Relaxed structures: Zr2TiS6

One point defect at a time was put into a sheet of Zr2TiS6: S vacancy (next to 1 Ti and 2 Zr); S vacancy (next to 2 Ti and 1 Zr); Zr vacancy. The perfect cell has 27 atoms. Its lattice was held, and the atoms relaxed.

A sheet of Zr2TiS6, relaxed in r2SCAN:
27
Lattice="8.1759 7.0951 0 -10.2278 3.5464 0 0 0 15.9729" pbc="T T F"
S -6.114 4.34 6.517
S 3.43 4.34 6.517
S 2.746 7.888 6.517
S 0.57 1.949 6.589
S -2.638 3.17 6.589
S -0.114 5.497 6.589
S -3.322 6.718 6.589
S 6.222 6.718 6.589
S -0.798 9.044 6.589
Zr 2.681 2.357 7.94
Zr 1.997 5.904 7.94
Zr 1.313 9.451 7.94
Ti 0 0 7.986
Zr -3.365 1.191 8.033
Ti -0.684 3.547 7.986
Zr -4.049 4.738 8.033
Ti -1.368 7.094 7.986
Zr -4.733 8.285 8.033
S -1.254 1.598 9.384
S -8.274 3.923 9.383
S 1.27 3.924 9.383
S -1.938 5.145 9.384
S 0.586 7.471 9.383
S -2.622 8.692 9.384
S -4.798 2.754 9.456
S -5.482 6.301 9.456
S 4.062 6.302 9.456

A neutral S vacancy (next to 1 Ti and 2 Zr) in a sheet of Zr2TiS6, 27-atom cell, spin-polarized, relaxed in r2SCAN:
26
Lattice="8.1759 7.0951 0 -10.2278 3.5464 0 0 0 15.9729" pbc="T T F"
S 2.741 7.887 6.415
S 0.6 1.955 6.55
S 3.537 4.326 6.545
S -6.02 4.393 6.545
S -2.718 3.278 6.574
S -0.185 5.562 6.587
S 6.188 6.589 6.574
S -0.84 8.956 6.587
Zr 1.965 5.887 7.802
Zr 1.277 9.454 7.802
Zr -3.303 1.203 7.855
Ti 0.008 0.029 7.968
Zr 2.649 2.35 7.963
Ti -0.666 3.523 7.968
Ti -1.106 7.145 8.181
Zr -4.143 4.522 8.266
Zr 5.327 4.904 8.266
S -1.292 1.59 9.342
S -1.991 5.213 9.326
S -2.645 8.609 9.326
S -8.249 3.901 9.37
S 1.285 3.954 9.37
S 0.758 7.504 9.435
S -4.826 2.611 9.492
S -5.457 6.306 9.47
S 3.983 6.424 9.492

A neutral S vacancy (next to 1 Ti and 2 Zr) in a sheet of Zr2TiS6, 27-atom cell, spin-polarized, relaxed in PBEsol (doubtful):
26
Lattice="8.0376 6.9769 0 -10.0555 3.4881 0 0 0 15.9729" pbc="T T F"
S 2.695 7.756 6.362
S 0.567 1.918 6.548
S 3.496 4.248 6.527
S -5.904 4.333 6.527
S -2.662 3.239 6.564
S -0.202 5.475 6.585
S 6.099 6.469 6.564
S -0.843 8.796 6.585
Zr -3.272 1.178 7.836
Zr 1.951 5.79 7.783
Zr 1.273 9.304 7.783
Ti 0.005 0.034 7.977
Zr 2.604 2.311 7.971
Ti -0.655 3.458 7.977
Ti -1.102 7.024 8.19
Zr -4.065 4.46 8.26
Zr 5.25 4.813 8.26
S -1.272 1.564 9.36
S -8.115 3.824 9.382
S 1.253 3.898 9.382
S -1.935 5.122 9.365
S 0.739 7.379 9.433
S -2.582 8.48 9.365
S -4.758 2.563 9.492
S -5.375 6.2 9.497
S 3.901 6.317 9.492

A neutral S vacancy (next to 2 Ti and 1 Zr) in a sheet of Zr2TiS6, 27-atom cell, spin-polarized, relaxed in r2SCAN:
26
Lattice="8.1759 7.0951 0 -10.2278 3.5464 0 0 0 15.9729" pbc="T T F"
S -2.581 3.218 6.549
S -3.335 6.715 6.485
S 6.292 6.695 6.549
S 2.742 7.887 6.484
S 3.353 4.228 6.562
S -6.228 4.416 6.562
S -0.098 5.465 6.581
S -0.795 9.079 6.581
Zr -4.061 4.732 7.889
Zr 1.997 5.924 7.949
Ti -1.377 7.093 7.944
Zr -4.746 8.286 7.889
Zr 1.321 9.432 7.949
Zr -3.334 1.197 7.974
Ti -0.867 3.857 8.148
Ti -2.107 10.286 8.148
Zr -7.318 5.947 8.265
S -1.114 1.625 9.131
S -4.752 2.757 9.397
S -8.31 3.913 9.37
S 1.233 3.92 9.37
S 4.106 6.316 9.397
S 0.605 7.475 9.397
S -2.076 5.237 9.465
S -2.716 8.556 9.465
S -5.358 6.325 9.564

A neutral S vacancy (next to 2 Ti and 1 Zr) in a sheet of Zr2TiS6, 27-atom cell, spin-polarized, relaxed in PBEsol:
26
Lattice="8.0376 6.9769 0 -10.0555 3.4881 0 0 0 15.9729" pbc="T T F"
S -2.507 3.163 6.535
S 3.28 4.154 6.54
S -6.138 4.34 6.54
S -3.262 6.607 6.459
S 6.213 6.597 6.535
S 2.696 7.756 6.486
S -0.105 5.382 6.574
S -0.787 8.919 6.574
Zr -4.001 4.649 7.855
Ti -1.354 6.975 7.932
Zr -4.676 8.15 7.855
Zr -3.28 1.177 7.982
Zr 1.956 5.83 7.967
Zr 1.292 9.269 7.967
Ti -0.844 3.787 8.165
Zr -7.211 5.846 8.243
Ti -2.066 10.124 8.165
S -1.078 1.601 9.157
S -4.669 2.721 9.412
S -8.171 3.846 9.403
S 1.21 3.857 9.403
S 4.042 6.204 9.412
S 0.578 7.348 9.429
S -2.054 5.156 9.472
S -5.252 6.223 9.533
S -2.68 8.403 9.472

A neutral Zr vacancy in a sheet of Zr2TiS6, 27-atom cell, relaxed in r2SCAN:
26
Lattice="8.1759 7.0951 0 -10.2278 3.5464 0 0 0 15.9729" pbc="T T F"
S 0.667 1.889 6.534
S -0.731 9.135 6.534
S -6.28 4.308 6.55
S 3.52 4.35 6.611
S -0.037 5.512 6.599
S 2.833 7.912 6.611
S -2.6 3.352 6.702
S -3.219 6.563 6.702
S 6.228 6.719 6.713
Ti -0.409 3.375 7.786
Ti -1.177 7.356 7.786
S -3.166 4.908 7.979
Zr 2.024 5.909 7.991
Zr -6.696 2.465 8.086
Zr -7.351 5.863 8.086
Ti 8.107 7.082 8.103
Zr -3.425 1.213 8.227
Zr -4.781 8.242 8.227
S -1.164 1.676 9.383
S 1.216 3.931 9.391
S 0.538 7.444 9.391
S -2.51 8.653 9.383
S -8.262 3.926 9.457
S -4.761 2.681 9.593
S 4.055 6.301 9.583
S -5.475 6.383 9.593

A neutral Zr vacancy in a sheet of Zr2TiS6, 27-atom cell, relaxed in PBEsol:
26
Lattice="8.0376 6.9769 0 -10.0555 3.4881 0 0 0 15.9729" pbc="T T F"
S 0.652 1.849 6.544
S -6.203 4.231 6.521
S -0.726 8.991 6.544
S 3.447 4.291 6.602
S -0.057 5.416 6.634
S 2.778 7.764 6.602
S -2.56 3.268 6.678
S -3.179 6.479 6.678
S 6.14 6.611 6.682
Ti -0.419 3.321 7.813
Ti -1.172 7.227 7.813
S -3.211 4.808 7.961
Zr 1.993 5.811 8.033
Zr -6.59 2.413 8.079
Zr -7.238 5.775 8.079
Ti 7.987 6.967 8.121
Zr -3.343 1.187 8.193
Zr -4.68 8.12 8.193
S -1.141 1.647 9.412
S 1.205 3.848 9.428
S 0.532 7.341 9.428
S -2.465 8.512 9.412
S -4.633 2.711 9.538
S -8.111 3.863 9.478
S -5.31 6.226 9.538
S 3.997 6.198 9.594
